Computed properties of Na6Fe2O5 (Cm)

Na6Fe2O5 was derived from K6Fe2O5 (Cm) by replacing K by Na.

Method
VASP relaxed the cell in r2SCAN, with PBE PAW potentials (O, Na_pv, Fe), a 520 eV cutoff, Gaussian smearing of 0.02 eV. That geometry also served for the hybrid HSE06 (VASP).

Computing times, on virtual CPUs of a shared Intel Xeon server
Method | k-points | One run
r2SCAN (VASP) | 4×4×4 | not given
r2SCAN (GPAW) | 4×4×4 | 11 min on 8 CPUs
HSE06 (VASP) | 3×3×2 | not given
One run is the wall time to compute the 13-atom cell from scratch, at fixed geometry with those k-points, plus any analysis of its bands, orbitals and charges, which differs between methods.

A machine-learned potential finds that this structure, once disturbed, distorts and gains at least 17 meV per atom. Bulk Na6Fe2O5 was computed with one antiparallel order, which can lower its symmetry. At its relaxed geometry under PBEsol, the parallel order ends about 185 meV per magnetic atom higher, and no other order was tried.

Properties
Band gap (eV): r2SCAN gives 1.62, HSE06 gives 2.53
Formation energy (eV/atom): r2SCAN gives −1.506
Volume per atom (Å³): r2SCAN gives 14.70
Harmonic-mean electron mass (m_e): r2SCAN gives 0.946

In r2SCAN the gap is indirect; the valence edge is mainly Fe d; the conduction edge is mainly Fe d. The machine-learned potential MACE-MPA-0 disagrees on the volume per atom, giving 15.79 Å³. PBEsol+DMFT in the program w2dynamics has no result, as its self-consistent loop didn't settle.

Stability
At 0 K, the machine-learned potential MACE-MPA-0 finds it unstable, with imaginary vibration at the zone centre (down to 55i cm⁻¹).

Structure
The crystal is monoclinic (Cm). Its primitive cell in extended XYZ format, in Å:
13
Lattice="0.0796 -5.2417 -3.0011 0.0796 5.2417 -3.0011 6.0912 0 -0.6262" pbc="T T T"
O 4.127 0 -2.591
O 5.76 1.664 -4.641
O 5.76 -1.664 -4.641
O 2.304 3.743 -3.376
O 2.304 -3.743 -3.376
Na 6.052 0 -0.813
Na 2.433 0 -4.457
Na 1.044 -2.329 -2.203
Na 1.044 2.329 -2.203
Na 4.176 -2.489 -2.944
Na 4.176 2.489 -2.944
Fe 5.385 0 -4.004
Fe 2.864 0 -1.218